Relaxed structures: In2AlN3

In In2AlN3, every N atom was replaced by P or As. Each began in the structure of In2AlN3, and the atoms and the lattice relaxed within its symmetry.

In2AlN3 (P-3m1), relaxed in LDA (Quantum ESPRESSO):
{"group": "P-3m1", "cell": {"a": 3.118, "c": 7.72}, "sites": [["Al", "1a", 0, 0, 0], ["In", "2d", "1/3", "2/3", 0.6765], ["N", "1b", 0, 0, 0.5], ["N", "2d", "1/3", "2/3", 0.1413]]}

In2AlP3 (P-3m1), relaxed in PBEsol (VASP):
{"group": "P-3m1", "cell": {"a": 3.766, "c": 9.209}, "sites": [["Al", "1a", 0, 0, 0], ["In", "2d", "1/3", "2/3", 0.6745], ["P", "1b", 0, 0, 0.5], ["P", "2d", "1/3", "2/3", 0.1443]]}

In2AlP3 (P-3m1), relaxed in LDA (Quantum ESPRESSO):
{"group": "P-3m1", "cell": {"a": 3.74, "c": 9.13}, "sites": [["Al", "1a", 0, 0, 0], ["In", "2d", "1/3", "2/3", 0.6741], ["P", "1b", 0, 0, 0.5], ["P", "2d", "1/3", "2/3", 0.1449]]}

In2AlAs3 (P-3m1), relaxed in LDA (Quantum ESPRESSO):
{"group": "P-3m1", "cell": {"a": 3.881, "c": 9.469}, "sites": [["Al", "1a", 0, 0, 0], ["As", "1b", 0, 0, 0.5], ["As", "2d", "1/3", "2/3", 0.1453], ["In", "2d", "1/3", "2/3", 0.6739]]}
